LiMoCl6 (R-3)

LiMoCl6 was built from NaMoCl6 (R-3) by replacing Na by Li.

Structure relaxed by PBEsol in our DFT code. Relaxed separately: the machine-learned potential PET-OMat-S and r2SCAN (our DFT code).

Computing times, on virtual CPUs of a shared AMD EPYC server
Method | k-points | One run
PBEsol (our DFT code) | 7×7×7 | 62 s on 1 CPU
v2-sregTM (VASP) | 7×7×7 | not given
r2SCAN (our DFT code) | 7×7×7 | 60 s on 1 CPU
PET-OMat-S | n/a | under 1 s on 1 CPU
PBEsol+DMFT (w2dynamics) | 8×8×8 | not given
One run is the wall time to compute the 8-atom cell from scratch, at fixed geometry with those k-points, plus any analysis of its bands, orbitals and charges, which differs between methods. DMFT's k-points and times are for primitive cells, which can have fewer atoms, and one run covers its bands and all the iterations of its loop.

PBEsol often misses the gap of magnetic compounds like this one. Bulk LiMoCl6 was computed with parallel spins. At its relaxed geometry under PBEsol, the lower of two antiparallel starts ends about 25 meV per magnetic atom higher, and no other order was tried.

data_LiMoCl6
_symmetry_space_group_name_H-M 'R-3'
_symmetry_Int_Tables_number 148
_cell_length_a 6.093
_cell_length_b 6.093
_cell_length_c 16.493
_cell_angle_alpha 90
_cell_angle_beta 90
_cell_angle_gamma 120
loop_
_atom_site_label
_atom_site_fract_x
_atom_site_fract_y
_atom_site_fract_z
Li1 0 0 0
Cl1 0.0203 0.3549 0.0861
Mo1 0 0 0.5

At 0 K, PBEsol finds no imaginary vibration at the zone centre, though r2SCAN finds it unstable, with imaginary vibration at the zone centre (down to 358i cm⁻¹).

Property | Method and value
Formation energy (eV/atom) | PBEsol gives −1.107, PET-OMat-S gives −1.241, r2SCAN gives −1.257
Spin moment per atom (μB) | PBEsol gives 0.12, r2SCAN gives 0.12
Volume per atom (Å³) | PBEsol gives 22.09, PET-OMat-S gives 24.38, r2SCAN gives 22.98
Bulk modulus (GPa) | PBEsol gives 18, PET-OMat-S gives 12

It has no band gap in PBEsol, and the states at the Fermi level are mainly Mo d and Cl p. The hybrid HSE06 in our DFT code has no result, as its electronic state failed the program's own checks. The hybrid HSE06 in the program VASP has no result, as it failed a test of convergence. Dynamical mean-field theory (PBEsol+DMFT in w2dynamics; U = 3.7 eV and J = 0.53 eV on Mo d; a static U of 4 eV on Cl p) describes the paramagnet at 600 K. Such results depend on U and J, and some true Mott insulators stay metals. The paramagnet is a metal whose quasiparticles are damped, so its mass enhancement is rough. It has a mass enhancement of 1.7 and unscreened d moments of up to 0.9 μB.